Relaxed structures: Mg2Zn3S4Te

Biaxial strain was applied to Mg2Zn3S4Te in the (0001) plane. Positive strain is tensile. Indices refer to the conventional cell of the ordered crystal (R3m). The atoms and the rest of the lattice relaxed, so that the only stress is the imposed one.

Mg2Zn3S4Te (R3m), relaxed in r2SCAN+rVV10+SOC (our DFT code):
{"group": "R3m", "cell": {"a": 3.958, "c": 49.393}, "sites": [["Mg", "3a", 0, 0, 0.7412], ["Mg", "3a", 0, 0, 0.9914], ["S", "3a", 0, 0, 0.0912], ["S", "3a", 0, 0, 0.2139], ["S", "3a", 0, 0, 0.4859], ["S", "3a", 0, 0, 0.942], ["Te", "3a", 0, 0, 0.6854], ["Zn", "3a", 0, 0, 0.1383], ["Zn", "3a", 0, 0, 0.261], ["Zn", "3a", 0, 0, 0.533]]}

Mg2Zn3S4Te (R3m), relaxed in LDA (SIESTA):
{"group": "R3m", "cell": {"a": 3.931, "c": 49.183}, "sites": [["Mg", "3a", 0, 0, 0.7413], ["Mg", "3a", 0, 0, 0.9912], ["S", "3a", 0, 0, 0.0916], ["S", "3a", 0, 0, 0.2137], ["S", "3a", 0, 0, 0.486], ["S", "3a", 0, 0, 0.9416], ["Te", "3a", 0, 0, 0.6855], ["Zn", "3a", 0, 0, 0.1387], ["Zn", "3a", 0, 0, 0.2607], ["Zn", "3a", 0, 0, 0.5331]]}

Mg2Zn3S4Te (R3m), -1.5% biaxial strain in the (0001) plane, relaxed in HSE06 (our DFT code):
{"group": "R3m", "cell": {"a": 3.93, "c": 50.157}, "sites": [["Mg", "3a", 0, 0, 0.7407], ["Mg", "3a", 0, 0, 0.9915], ["S", "3a", 0, 0, 0.091], ["S", "3a", 0, 0, 0.2143], ["S", "3a", 0, 0, 0.4859], ["S", "3a", 0, 0, 0.9427], ["Te", "3a", 0, 0, 0.6856], ["Zn", "3a", 0, 0, 0.1378], ["Zn", "3a", 0, 0, 0.261], ["Zn", "3a", 0, 0, 0.5328]]}

Mg2Zn3S4Te (R3m), -1.5% biaxial strain in the (0001) plane, relaxed in PBEsol (our DFT code):
{"group": "R3m", "cell": {"a": 3.886, "c": 49.909}, "sites": [["Mg", "3a", 0, 0, 0.7409], ["Mg", "3a", 0, 0, 0.9909], ["S", "3a", 0, 0, 0.0919], ["S", "3a", 0, 0, 0.2141], ["S", "3a", 0, 0, 0.4862], ["S", "3a", 0, 0, 0.9419], ["Te", "3a", 0, 0, 0.6858], ["Zn", "3a", 0, 0, 0.1383], ["Zn", "3a", 0, 0, 0.2605], ["Zn", "3a", 0, 0, 0.5328]]}

Mg2Zn3S4Te (R3m), -1.5% biaxial strain in the (0001) plane, relaxed in r2SCAN (our DFT code):
{"group": "R3m", "cell": {"a": 3.915, "c": 49.99}, "sites": [["Mg", "3a", 0, 0, 0.0087], ["Mg", "3a", 0, 0, 0.2592], ["S", "3a", 0, 0, 0.0577], ["S", "3a", 0, 0, 0.5139], ["S", "3a", 0, 0, 0.7858], ["S", "3a", 0, 0, 0.9086], ["Te", "3a", 0, 0, 0.3144], ["Zn", "3a", 0, 0, 0.4672], ["Zn", "3a", 0, 0, 0.7392], ["Zn", "3a", 0, 0, 0.862]]}

Mg2Zn3S4Te (R3m), -1.5% biaxial strain in the (0001) plane, relaxed in r2SCAN+rVV10+SOC (our DFT code):
{"group": "R3m", "cell": {"a": 3.899, "c": 49.858}, "sites": [["Mg", "3a", 0, 0, 0.7408], ["Mg", "3a", 0, 0, 0.9911], ["S", "3a", 0, 0, 0.0915], ["S", "3a", 0, 0, 0.2142], ["S", "3a", 0, 0, 0.4861], ["S", "3a", 0, 0, 0.9423], ["Te", "3a", 0, 0, 0.6857], ["Zn", "3a", 0, 0, 0.1381], ["Zn", "3a", 0, 0, 0.2607], ["Zn", "3a", 0, 0, 0.5328]]}

Mg2Zn3S4Te (R3m), -1.5% biaxial strain in the (0001) plane, relaxed in LDA (SIESTA):
{"group": "R3m", "cell": {"a": 3.872, "c": 49.688}, "sites": [["Mg", "3a", 0, 0, 0.0091], ["Mg", "3a", 0, 0, 0.2591], ["S", "3a", 0, 0, 0.0581], ["S", "3a", 0, 0, 0.5137], ["S", "3a", 0, 0, 0.786], ["S", "3a", 0, 0, 0.9081], ["Te", "3a", 0, 0, 0.3142], ["Zn", "3a", 0, 0, 0.4672], ["Zn", "3a", 0, 0, 0.7396], ["Zn", "3a", 0, 0, 0.8616]]}

Mg2Zn3S4Te (R3m), -0.75% biaxial strain in the (0001) plane, relaxed in HSE06 (our DFT code):
{"group": "R3m", "cell": {"a": 3.96, "c": 49.928}, "sites": [["Mg", "3a", 0, 0, 0.7409], ["Mg", "3a", 0, 0, 0.9916], ["S", "3a", 0, 0, 0.0909], ["S", "3a", 0, 0, 0.2142], ["S", "3a", 0, 0, 0.4858], ["S", "3a", 0, 0, 0.9426], ["Te", "3a", 0, 0, 0.6854], ["Zn", "3a", 0, 0, 0.1379], ["Zn", "3a", 0, 0, 0.2612], ["Zn", "3a", 0, 0, 0.5329]]}

Mg2Zn3S4Te (R3m), -0.75% biaxial strain in the (0001) plane, relaxed in PBEsol (our DFT code):
{"group": "R3m", "cell": {"a": 3.916, "c": 49.665}, "sites": [["Mg", "3a", 0, 0, 0.009], ["Mg", "3a", 0, 0, 0.2589], ["S", "3a", 0, 0, 0.0582], ["S", "3a", 0, 0, 0.5139], ["S", "3a", 0, 0, 0.786], ["S", "3a", 0, 0, 0.9083], ["Te", "3a", 0, 0, 0.3143], ["Zn", "3a", 0, 0, 0.4671], ["Zn", "3a", 0, 0, 0.7394], ["Zn", "3a", 0, 0, 0.8616]]}

Mg2Zn3S4Te (R3m), -0.75% biaxial strain in the (0001) plane, relaxed in r2SCAN (our DFT code):
{"group": "R3m", "cell": {"a": 3.945, "c": 49.76}, "sites": [["Mg", "3a", 0, 0, 0.741], ["Mg", "3a", 0, 0, 0.9914], ["S", "3a", 0, 0, 0.0913], ["S", "3a", 0, 0, 0.2141], ["S", "3a", 0, 0, 0.4859], ["S", "3a", 0, 0, 0.9422], ["Te", "3a", 0, 0, 0.6855], ["Zn", "3a", 0, 0, 0.1381], ["Zn", "3a", 0, 0, 0.2609], ["Zn", "3a", 0, 0, 0.5329]]}

Mg2Zn3S4Te (R3m), -0.75% biaxial strain in the (0001) plane, relaxed in r2SCAN+rVV10+SOC (our DFT code):
{"group": "R3m", "cell": {"a": 3.928, "c": 49.625}, "sites": [["Mg", "3a", 0, 0, 0.741], ["Mg", "3a", 0, 0, 0.9913], ["S", "3a", 0, 0, 0.0914], ["S", "3a", 0, 0, 0.2141], ["S", "3a", 0, 0, 0.486], ["S", "3a", 0, 0, 0.9421], ["Te", "3a", 0, 0, 0.6856], ["Zn", "3a", 0, 0, 0.1382], ["Zn", "3a", 0, 0, 0.2608], ["Zn", "3a", 0, 0, 0.5329]]}

Mg2Zn3S4Te (R3m), -0.75% biaxial strain in the (0001) plane, relaxed in LDA (SIESTA):
{"group": "R3m", "cell": {"a": 3.902, "c": 49.436}, "sites": [["Mg", "3a", 0, 0, 0.7411], ["Mg", "3a", 0, 0, 0.991], ["S", "3a", 0, 0, 0.0918], ["S", "3a", 0, 0, 0.2138], ["S", "3a", 0, 0, 0.4861], ["S", "3a", 0, 0, 0.9417], ["Te", "3a", 0, 0, 0.6856], ["Zn", "3a", 0, 0, 0.1386], ["Zn", "3a", 0, 0, 0.2606], ["Zn", "3a", 0, 0, 0.5329]]}

Mg2Zn3S4Te (R3m), +0.75% biaxial strain in the (0001) plane, relaxed in HSE06 (our DFT code):
{"group": "R3m", "cell": {"a": 4.02, "c": 49.472}, "sites": [["Mg", "3a", 0, 0, 0.7412], ["Mg", "3a", 0, 0, 0.9919], ["S", "3a", 0, 0, 0.0906], ["S", "3a", 0, 0, 0.214], ["S", "3a", 0, 0, 0.4855], ["S", "3a", 0, 0, 0.9424], ["Te", "3a", 0, 0, 0.6852], ["Zn", "3a", 0, 0, 0.1381], ["Zn", "3a", 0, 0, 0.2614], ["Zn", "3a", 0, 0, 0.5331]]}

Mg2Zn3S4Te (R3m), +0.75% biaxial strain in the (0001) plane, relaxed in PBEsol (our DFT code):
{"group": "R3m", "cell": {"a": 3.975, "c": 49.194}, "sites": [["Mg", "3a", 0, 0, 0.7415], ["Mg", "3a", 0, 0, 0.9913], ["S", "3a", 0, 0, 0.0914], ["S", "3a", 0, 0, 0.2137], ["S", "3a", 0, 0, 0.4858], ["S", "3a", 0, 0, 0.9416], ["Te", "3a", 0, 0, 0.6854], ["Zn", "3a", 0, 0, 0.1386], ["Zn", "3a", 0, 0, 0.2609], ["Zn", "3a", 0, 0, 0.5331]]}

Mg2Zn3S4Te (R3m), +0.75% biaxial strain in the (0001) plane, relaxed in r2SCAN (our DFT code):
{"group": "R3m", "cell": {"a": 4.005, "c": 49.311}, "sites": [["Mg", "3a", 0, 0, 0.0083], ["Mg", "3a", 0, 0, 0.2586], ["S", "3a", 0, 0, 0.058], ["S", "3a", 0, 0, 0.5143], ["S", "3a", 0, 0, 0.7861], ["S", "3a", 0, 0, 0.909], ["Te", "3a", 0, 0, 0.3148], ["Zn", "3a", 0, 0, 0.4669], ["Zn", "3a", 0, 0, 0.7388], ["Zn", "3a", 0, 0, 0.8617]]}

Mg2Zn3S4Te (R3m), +0.75% biaxial strain in the (0001) plane, relaxed in r2SCAN+rVV10+SOC (our DFT code):
{"group": "R3m", "cell": {"a": 3.988, "c": 49.162}, "sites": [["Mg", "3a", 0, 0, 0.7414], ["Mg", "3a", 0, 0, 0.9915], ["S", "3a", 0, 0, 0.091], ["S", "3a", 0, 0, 0.2138], ["S", "3a", 0, 0, 0.4857], ["S", "3a", 0, 0, 0.9419], ["Te", "3a", 0, 0, 0.6853], ["Zn", "3a", 0, 0, 0.1384], ["Zn", "3a", 0, 0, 0.2611], ["Zn", "3a", 0, 0, 0.5331]]}

Mg2Zn3S4Te (R3m), +0.75% biaxial strain in the (0001) plane, relaxed in LDA (SIESTA):
{"group": "R3m", "cell": {"a": 3.961, "c": 48.934}, "sites": [["Mg", "3a", 0, 0, 0.7415], ["Mg", "3a", 0, 0, 0.9913], ["S", "3a", 0, 0, 0.0914], ["S", "3a", 0, 0, 0.2136], ["S", "3a", 0, 0, 0.4858], ["S", "3a", 0, 0, 0.9415], ["Te", "3a", 0, 0, 0.6854], ["Zn", "3a", 0, 0, 0.1388], ["Zn", "3a", 0, 0, 0.2608], ["Zn", "3a", 0, 0, 0.5332]]}

Mg2Zn3S4Te (R3m), +1.5% biaxial strain in the (0001) plane, relaxed in HSE06 (our DFT code):
{"group": "R3m", "cell": {"a": 4.05, "c": 49.247}, "sites": [["Mg", "3a", 0, 0, 0.7414], ["Mg", "3a", 0, 0, 0.992], ["S", "3a", 0, 0, 0.0904], ["S", "3a", 0, 0, 0.2139], ["S", "3a", 0, 0, 0.4854], ["S", "3a", 0, 0, 0.9423], ["Te", "3a", 0, 0, 0.685], ["Zn", "3a", 0, 0, 0.1381], ["Zn", "3a", 0, 0, 0.2615], ["Zn", "3a", 0, 0, 0.5332]]}

Mg2Zn3S4Te (R3m), +1.5% biaxial strain in the (0001) plane, relaxed in PBEsol (our DFT code):
{"group": "R3m", "cell": {"a": 4.005, "c": 48.96}, "sites": [["Mg", "3a", 0, 0, 0.0086], ["Mg", "3a", 0, 0, 0.2583], ["S", "3a", 0, 0, 0.0585], ["S", "3a", 0, 0, 0.5143], ["S", "3a", 0, 0, 0.7864], ["S", "3a", 0, 0, 0.9088], ["Te", "3a", 0, 0, 0.3147], ["Zn", "3a", 0, 0, 0.4668], ["Zn", "3a", 0, 0, 0.7389], ["Zn", "3a", 0, 0, 0.8614]]}

Mg2Zn3S4Te (R3m), +1.5% biaxial strain in the (0001) plane, relaxed in r2SCAN (our DFT code):
{"group": "R3m", "cell": {"a": 4.035, "c": 49.089}, "sites": [["Mg", "3a", 0, 0, 0.7415], ["Mg", "3a", 0, 0, 0.9918], ["S", "3a", 0, 0, 0.0908], ["S", "3a", 0, 0, 0.2138], ["S", "3a", 0, 0, 0.4856], ["S", "3a", 0, 0, 0.9419], ["Te", "3a", 0, 0, 0.6851], ["Zn", "3a", 0, 0, 0.1384], ["Zn", "3a", 0, 0, 0.2613], ["Zn", "3a", 0, 0, 0.5332]]}

Mg2Zn3S4Te (R3m), +1.5% biaxial strain in the (0001) plane, relaxed in r2SCAN+rVV10+SOC (our DFT code):
{"group": "R3m", "cell": {"a": 4.017, "c": 48.932}, "sites": [["Mg", "3a", 0, 0, 0.0083], ["Mg", "3a", 0, 0, 0.2584], ["S", "3a", 0, 0, 0.0582], ["S", "3a", 0, 0, 0.5144], ["S", "3a", 0, 0, 0.7863], ["S", "3a", 0, 0, 0.9091], ["Te", "3a", 0, 0, 0.3149], ["Zn", "3a", 0, 0, 0.4668], ["Zn", "3a", 0, 0, 0.7388], ["Zn", "3a", 0, 0, 0.8615]]}

Mg2Zn3S4Te (R3m), +1.5% biaxial strain in the (0001) plane, relaxed in LDA (SIESTA):
{"group": "R3m", "cell": {"a": 3.99, "c": 48.681}, "sites": [["Mg", "3a", 0, 0, 0.0086], ["Mg", "3a", 0, 0, 0.2583], ["S", "3a", 0, 0, 0.0587], ["S", "3a", 0, 0, 0.5143], ["S", "3a", 0, 0, 0.7866], ["S", "3a", 0, 0, 0.9087], ["Te", "3a", 0, 0, 0.3148], ["Zn", "3a", 0, 0, 0.4667], ["Zn", "3a", 0, 0, 0.739], ["Zn", "3a", 0, 0, 0.8611]]}

Mg2Zn3S4Te (R3m), +1.5% biaxial strain in the (0001) plane, other dimensions held, relaxed in HSE06 (our DFT code):
{"group": "R3m", "cell": {"a": 4.05, "c": 49.701}, "sites": [["Mg", "3a", 0, 0, 0.7413], ["Mg", "3a", 0, 0, 0.992], ["S", "3a", 0, 0, 0.0906], ["S", "3a", 0, 0, 0.214], ["S", "3a", 0, 0, 0.4855], ["S", "3a", 0, 0, 0.9424], ["Te", "3a", 0, 0, 0.6851], ["Zn", "3a", 0, 0, 0.138], ["Zn", "3a", 0, 0, 0.2614], ["Zn", "3a", 0, 0, 0.533]]}

Mg2Zn3S4Te (R3m), +1.5% biaxial strain in the (0001) plane, other dimensions held, relaxed in PBEsol (our DFT code):
{"group": "R3m", "cell": {"a": 4.005, "c": 49.43}, "sites": [["Mg", "3a", 0, 0, 0.0086], ["Mg", "3a", 0, 0, 0.2584], ["S", "3a", 0, 0, 0.0584], ["S", "3a", 0, 0, 0.5142], ["S", "3a", 0, 0, 0.7863], ["S", "3a", 0, 0, 0.9086], ["Te", "3a", 0, 0, 0.3147], ["Zn", "3a", 0, 0, 0.4669], ["Zn", "3a", 0, 0, 0.7391], ["Zn", "3a", 0, 0, 0.8615]]}

Mg2Zn3S4Te (R3m), +1.5% biaxial strain in the (0001) plane, other dimensions held, relaxed in r2SCAN (our DFT code):
{"group": "R3m", "cell": {"a": 4.035, "c": 49.543}, "sites": [["Mg", "3a", 0, 0, 0.7414], ["Mg", "3a", 0, 0, 0.9917], ["S", "3a", 0, 0, 0.091], ["S", "3a", 0, 0, 0.2139], ["S", "3a", 0, 0, 0.4857], ["S", "3a", 0, 0, 0.9421], ["Te", "3a", 0, 0, 0.6851], ["Zn", "3a", 0, 0, 0.1383], ["Zn", "3a", 0, 0, 0.2611], ["Zn", "3a", 0, 0, 0.5331]]}

Mg2Zn3S4Te (R3m), +1.5% biaxial strain in the (0001) plane, other dimensions held, relaxed in r2SCAN+rVV10+SOC (our DFT code):
{"group": "R3m", "cell": {"a": 4.017, "c": 49.392}, "sites": [["Mg", "3a", 0, 0, 0.0084], ["Mg", "3a", 0, 0, 0.2586], ["S", "3a", 0, 0, 0.0581], ["S", "3a", 0, 0, 0.5143], ["S", "3a", 0, 0, 0.7862], ["S", "3a", 0, 0, 0.9089], ["Te", "3a", 0, 0, 0.3148], ["Zn", "3a", 0, 0, 0.4669], ["Zn", "3a", 0, 0, 0.7389], ["Zn", "3a", 0, 0, 0.8616]]}

Mg2Zn3S4Te (R3m), +1.5% biaxial strain in the (0001) plane, other dimensions held, relaxed in LDA (SIESTA):
{"group": "R3m", "cell": {"a": 3.99, "c": 49.186}, "sites": [["Mg", "3a", 0, 0, 0.0086], ["Mg", "3a", 0, 0, 0.2584], ["S", "3a", 0, 0, 0.0585], ["S", "3a", 0, 0, 0.5142], ["S", "3a", 0, 0, 0.7864], ["S", "3a", 0, 0, 0.9085], ["Te", "3a", 0, 0, 0.3147], ["Zn", "3a", 0, 0, 0.4668], ["Zn", "3a", 0, 0, 0.7392], ["Zn", "3a", 0, 0, 0.8612]]}
